Relaxed structures: Ta2Pd9Ga

One point defect at a time was put into Ta2Pd9Ga: Pd vacancy (site 3 of 4); Pd vacancy (site 4 of 4); Ta vacancy. The perfect cell has 24 atoms. Its lattice was held, and the atoms relaxed.

Ta2Pd9Ga (P4/mmm), relaxed in r2SCAN (VASP):
{"group": "P4/mmm", "cell": {"a": 3.922, "c": 11.794}, "sites": [["Ga", "1a", 0, 0, 0], ["Pd", "1c", 0.5, 0.5, 0], ["Pd", "2e", 0, 0.5, 0.5], ["Pd", "2h", 0.5, 0.5, 0.3355], ["Pd", "4i", 0, 0.5, 0.1693], ["Ta", "2g", 0, 0, 0.3269]]}

Ta2Pd9Ga (P4/mmm), relaxed in PBEsol (VASP):
{"group": "P4/mmm", "cell": {"a": 3.894, "c": 11.697}, "sites": [["Ga", "1a", 0, 0, 0], ["Pd", "1c", 0.5, 0.5, 0], ["Pd", "2e", 0, 0.5, 0.5], ["Pd", "2h", 0.5, 0.5, 0.3352], ["Pd", "4i", 0, 0.5, 0.1691], ["Ta", "2g", 0, 0, 0.3272]]}

A neutral Pd vacancy (site 3 of 4) in Ta2Pd9Ga (P4/mmm), 24-atom cell, relaxed in r2SCAN (VASP):
{"group": "I4mm", "cell": {"a": 5.546, "c": 23.588}, "sites": [["Ga", "4b", 0, 0.5, 0.0011], ["Pd", "2a", 0, 0, 0.001], ["Pd", "2a", 0, 0, 0.331], ["Pd", "2a", 0, 0, 0.501], ["Pd", "2a", 0, 0, 0.6673], ["Pd", "2a", 0, 0, 0.8313], ["Pd", "8c", 0.2466, 0.2466, 0.0873], ["Pd", "8c", 0.2485, 0.2485, 0.2476], ["Pd", "8c", 0.2499, 0.2499, 0.9149], ["Ta", "4b", 0, 0.5, 0.1643], ["Ta", "4b", 0, 0.5, 0.3355]]}

A neutral Pd vacancy (site 3 of 4) in Ta2Pd9Ga (P4/mmm), 24-atom cell, relaxed in PBEsol (VASP):
{"group": "I4mm", "cell": {"a": 5.507, "c": 23.393}, "sites": [["Ga", "4b", 0, 0.5, 0.0011], ["Pd", "2a", 0, 0, 0.001], ["Pd", "2a", 0, 0, 0.3312], ["Pd", "2a", 0, 0, 0.501], ["Pd", "2a", 0, 0, 0.6672], ["Pd", "2a", 0, 0, 0.8315], ["Pd", "8c", 0.2467, 0.2467, 0.087], ["Pd", "8c", 0.2485, 0.2485, 0.2477], ["Pd", "8c", 0.2499, 0.2499, 0.9151], ["Ta", "4b", 0, 0.5, 0.1643], ["Ta", "4b", 0, 0.5, 0.3354]]}

A neutral Pd vacancy (site 4 of 4) in Ta2Pd9Ga (P4/mmm), 24-atom cell, relaxed in r2SCAN (VASP):
23
Lattice="-3.9215 3.9215 0 -3.9215 -3.9215 0 3.9215 0 11.7938" pbc="T T T"
Pd -5.754 -1.961 0.044
Pd -2.089 -1.961 0.044
Ga -3.922 -3.895 0.064
Ga -3.922 -0.027 0.064
Pd -5.882 0 1.998
Pd -1.961 0 1.998
Pd -3.922 1.961 1.971
Ta -3.922 -0.031 3.801
Ta 0 0.031 3.801
Pd -2.02 -1.961 3.928
Pd -1.901 1.961 3.928
Pd -5.882 0 5.885
Pd -1.961 0 5.885
Pd -3.922 1.961 5.851
Pd 0 1.961 5.896
Pd -1.961 -1.961 7.833
Pd -1.961 1.961 7.833
Ta -3.922 -0.012 7.941
Ta 0 0.012 7.941
Pd 0 -1.961 9.763
Pd -1.961 0 9.819
Pd 1.961 0 9.819
Pd 0 1.961 9.838

A neutral Pd vacancy (site 4 of 4) in Ta2Pd9Ga (P4/mmm), 24-atom cell, relaxed in PBEsol (VASP):
23
Lattice="-3.8942 3.8942 0 -3.8942 -3.8942 0 3.8942 0 11.6966" pbc="T T T"
Pd -5.742 -1.947 0.039
Pd -2.047 -1.947 0.039
Ga -3.894 -3.864 0.062
Ga -3.894 -0.03 0.062
Pd -5.841 0 1.979
Pd -1.947 0 1.979
Pd -3.894 1.947 1.961
Ta -3.894 -0.033 3.774
Ta 0 0.033 3.774
Pd -1.999 -1.947 3.893
Pd -1.895 1.947 3.893
Pd -3.894 -1.947 5.844
Pd -5.841 0 5.835
Pd -1.947 0 5.835
Pd -3.894 1.947 5.805
Pd -1.946 -1.947 7.772
Pd -1.948 1.947 7.772
Ta -3.894 -0.009 7.872
Ta 0 0.009 7.872
Pd 0 -1.947 9.697
Pd -1.947 0 9.739
Pd 1.947 0 9.739
Pd 0 1.947 9.751

A neutral Ta vacancy in Ta2Pd9Ga (P4/mmm), 24-atom cell, relaxed in r2SCAN (VASP):
{"group": "I4mm", "cell": {"a": 5.546, "c": 23.588}, "sites": [["Ga", "2a", 0, 0, 0.0035], ["Ga", "2a", 0, 0, 0.5089], ["Pd", "4b", 0, 0.5, 0.1675], ["Pd", "4b", 0, 0.5, 0.3326], ["Pd", "4b", 0, 0.5, 0.499], ["Pd", "8c", 0.2492, 0.2492, 0.7502], ["Pd", "8c", 0.2498, 0.2498, 0.0846], ["Pd", "8c", 0.2499, 0.2499, 0.9147], ["Ta", "2a", 0, 0, 0.335], ["Ta", "2a", 0, 0, 0.6621], ["Ta", "2a", 0, 0, 0.8308]]}

A neutral Ta vacancy in Ta2Pd9Ga (P4/mmm), 24-atom cell, relaxed in PBEsol (VASP):
{"group": "I4mm", "cell": {"a": 5.507, "c": 23.393}, "sites": [["Ga", "2a", 0, 0, 0.0033], ["Ga", "2a", 0, 0, 0.5074], ["Pd", "4b", 0, 0.5, 0.1673], ["Pd", "4b", 0, 0.5, 0.3327], ["Pd", "4b", 0, 0.5, 0.4992], ["Pd", "8c", 0.2495, 0.2495, 0.7501], ["Pd", "8c", 0.2498, 0.2498, 0.0846], ["Pd", "8c", 0.25, 0.25, 0.415], ["Ta", "2a", 0, 0, 0.3346], ["Ta", "2a", 0, 0, 0.6625], ["Ta", "2a", 0, 0, 0.831]]}
